Relaxed structures: Zr2CoNi9

One point defect at a time was put into Zr2CoNi9: Co vacancy; Ni vacancy (site 1 of 4); Zr vacancy. The perfect cell has 48 atoms. Its lattice was held, and the atoms relaxed.

Zr2CoNi9 (P4/mmm), spin-polarized, relaxed in r2SCAN:
{"group": "P4/mmm", "cell": {"a": 3.672, "c": 10.793}, "sites": [["Co", "1a", 0, 0, 0], ["Ni", "1c", 0.5, 0.5, 0], ["Ni", "2e", 0, 0.5, 0.5], ["Ni", "2h", 0.5, 0.5, 0.3275], ["Ni", "4i", 0, 0.5, 0.1511], ["Zr", "2g", 0, 0, 0.3246]]}

Zr2CoNi9 (P4/mmm), spin-polarized, relaxed in PBEsol:
{"group": "P4/mmm", "cell": {"a": 3.643, "c": 10.777}, "sites": [["Co", "1a", 0, 0, 0], ["Ni", "1c", 0.5, 0.5, 0], ["Ni", "2e", 0, 0.5, 0.5], ["Ni", "2h", 0.5, 0.5, 0.3275], ["Ni", "4i", 0, 0.5, 0.1512], ["Zr", "2g", 0, 0, 0.3248]]}

A neutral Co vacancy in Zr2CoNi9 (P4/mmm), 48-atom cell, spin-polarized, relaxed in r2SCAN:
{"group": "I4/mmm", "cell": {"a": 7.344, "c": 21.585}, "sites": [["Co", "2b", 0, 0, 0.5], ["Co", "4c", 0, 0.5, 0], ["Ni", "8h", 0.2466, 0.2466, 0.5], ["Ni", "16m", 0.2498, 0.2498, 0.1635], ["Ni", "16n", 0, 0.244, 0.0724], ["Ni", "16n", 0, 0.2484, 0.4246], ["Ni", "16n", 0, 0.2523, 0.2499], ["Zr", "4e", 0, 0, 0.1627], ["Zr", "4e", 0, 0, 0.3364], ["Zr", "8g", 0, 0.5, 0.1598]]}

A neutral Co vacancy in Zr2CoNi9 (P4/mmm), 48-atom cell, spin-polarized, relaxed in PBEsol:
{"group": "I4/mmm", "cell": {"a": 7.285, "c": 21.555}, "sites": [["Co", "2b", 0, 0, 0.5], ["Co", "4c", 0, 0.5, 0], ["Ni", "8h", 0.2455, 0.2455, 0.5], ["Ni", "16m", 0.2499, 0.2499, 0.1636], ["Ni", "16n", 0, 0.2452, 0.073], ["Ni", "16n", 0, 0.2481, 0.4242], ["Ni", "16n", 0, 0.2524, 0.2499], ["Zr", "4e", 0, 0, 0.1627], ["Zr", "4e", 0, 0, 0.3361], ["Zr", "8g", 0, 0.5, 0.1596]]}

A neutral Ni vacancy (site 1 of 4) in Zr2CoNi9 (P4/mmm), 48-atom cell, spin-polarized, relaxed in PBEsol:
{"group": "I4/mmm", "cell": {"a": 7.285, "c": 21.555}, "sites": [["Co", "8h", 0.2468, 0.2468, 0], ["Ni", "2a", 0, 0, 0], ["Ni", "4c", 0, 0.5, 0], ["Ni", "4e", 0, 0, 0.1639], ["Ni", "4e", 0, 0, 0.338], ["Ni", "8g", 0, 0.5, 0.1632], ["Ni", "16n", 0, 0.2446, 0.4276], ["Ni", "16n", 0, 0.25, 0.25], ["Ni", "16n", 0, 0.2501, 0.076], ["Zr", "16m", 0.249, 0.249, 0.3383]]}

A neutral Zr vacancy in Zr2CoNi9 (P4/mmm), 48-atom cell, spin-polarized, relaxed in r2SCAN:
{"group": "I4mm", "cell": {"a": 7.344, "c": 21.585}, "sites": [["Co", "2a", 0, 0, 0.5], ["Co", "2a", 0, 0, 0.9995], ["Co", "4b", 0, 0.5, 0.0035], ["Ni", "8c", 0.239, 0.239, 0.1634], ["Ni", "8c", 0.2485, 0.2485, 0.0008], ["Ni", "8c", 0.2499, 0.2499, 0.8363], ["Ni", "8d", 0, 0.2413, 0.2473], ["Ni", "8d", 0, 0.2415, 0.0774], ["Ni", "8d", 0, 0.2486, 0.7492], ["Ni", "8d", 0, 0.2496, 0.5758], ["Ni", "8d", 0, 0.2525, 0.425], ["Ni", "8d", 0, 0.2526, 0.9247], ["Zr", "2a", 0, 0, 0.3377], ["Zr", "2a", 0, 0, 0.6627], ["Zr", "2a", 0, 0, 0.8373], ["Zr", "4b", 0, 0.5, 0.1633], ["Zr", "4b", 0, 0.5, 0.3334]]}

A neutral Zr vacancy in Zr2CoNi9 (P4/mmm), 48-atom cell, spin-polarized, relaxed in PBEsol:
{"group": "I4mm", "cell": {"a": 7.285, "c": 21.555}, "sites": [["Co", "2a", 0, 0, 0.4997], ["Co", "2a", 0, 0, 0.9997], ["Co", "4b", 0, 0.5, 0.0034], ["Ni", "8c", 0.2387, 0.2387, 0.1635], ["Ni", "8c", 0.2487, 0.2487, 0.0008], ["Ni", "8c", 0.2499, 0.2499, 0.8363], ["Ni", "8d", 0, 0.2419, 0.2477], ["Ni", "8d", 0, 0.2426, 0.0774], ["Ni", "8d", 0, 0.2486, 0.7492], ["Ni", "8d", 0, 0.2492, 0.5756], ["Ni", "8d", 0, 0.2523, 0.9244], ["Ni", "8d", 0, 0.2524, 0.425], ["Zr", "2a", 0, 0, 0.3377], ["Zr", "2a", 0, 0, 0.6627], ["Zr", "2a", 0, 0, 0.8375], ["Zr", "4b", 0, 0.5, 0.1632], ["Zr", "4b", 0, 0.5, 0.3335]]}
